Relaxed structures: GeSi2

Biaxial strain was applied to GeSi2 in the (11-20) plane. Positive strain is tensile. Indices refer to the conventional cell of the ordered crystal (P3m1). On the cubic axes of the simpler crystal in which Si and Ge aren't told apart, (11-20) is of the type {110}. The atoms and the rest of the lattice relaxed, so that the only stress is the imposed one.

GeSi2 (P3m1), -0.8% biaxial strain in the (11-20) plane, relaxed in PBEsol:
{"group": "Cm", "cell": {"a": 6.689, "b": 3.909, "c": 9.45, "beta": 90.0}, "sites": [["Ge", "2a", 0.3327, 0, 0.1648], ["Ge", "2a", 0.4994, 0.5, 0.5011], ["Si", "2a", 0.0006, 0, 0.754], ["Si", "2a", 0.1663, 0.5, 0.833], ["Si", "2a", 0.1672, 0.5, 0.0802], ["Si", "2a", 0.3338, 0, 0.4168]]}

GeSi2 (P3m1), -1.6% biaxial strain in the (11-20) plane, relaxed in PBEsol:
{"group": "Cm", "cell": {"a": 6.635, "b": 3.926, "c": 9.374, "beta": 90.0}, "sites": [["Ge", "2a", 0.332, 0, 0.1645], ["Ge", "2a", 0.4987, 0.5, 0.5008], ["Si", "2a", 0.0014, 0, 0.7543], ["Si", "2a", 0.1658, 0.5, 0.8326], ["Si", "2a", 0.1677, 0.5, 0.0805], ["Si", "2a", 0.3344, 0, 0.4171]]}

GeSi2 (P3m1), -2.4% biaxial strain in the (11-20) plane, relaxed in PBEsol:
{"group": "Cm", "cell": {"a": 6.581, "b": 3.947, "c": 9.297, "beta": 90.0}, "sites": [["Ge", "2a", 0.331, 0, 0.1641], ["Ge", "2a", 0.4978, 0.5, 0.5005], ["Si", "2a", 0.0023, 0, 0.7548], ["Si", "2a", 0.1652, 0.5, 0.8322], ["Si", "2a", 0.1685, 0.5, 0.0809], ["Si", "2a", 0.3352, 0, 0.4175]]}

GeSi2 (P3m1), -2.4% biaxial strain in the (11-20) plane, other dimensions held, relaxed in PBEsol:
{"group": "Cm", "cell": {"a": 6.581, "b": 3.893, "c": 9.297, "beta": 90.0}, "sites": [["Ge", "2a", 0.3319, 0, 0.1645], ["Ge", "2a", 0.4986, 0.5, 0.5009], ["Si", "2a", 0.0015, 0, 0.7543], ["Si", "2a", 0.1658, 0.5, 0.8325], ["Si", "2a", 0.1678, 0.5, 0.0806], ["Si", "2a", 0.3344, 0, 0.4172]]}
